Relaxed structures: Si3CGe2

In Si3CGe2, every Si atom was replaced by Sn or Pb. Each began in the structure of Si3CGe2, and the atoms and the lattice relaxed within its symmetry.

Si3CGe2 (P3m1), relaxed in PBE:
{"group": "P3m1", "cell": {"a": 3.681, "c": 9.145}, "sites": [["C", "1a", 0, 0, 0.0888], ["Ge", "1b", "1/3", "2/3", 0.7669], ["Ge", "1c", "2/3", "1/3", 0.4028], ["Si", "1a", 0, 0, 0.2976], ["Si", "1b", "1/3", "2/3", 0.0297], ["Si", "1c", "2/3", "1/3", 0.6642]]}
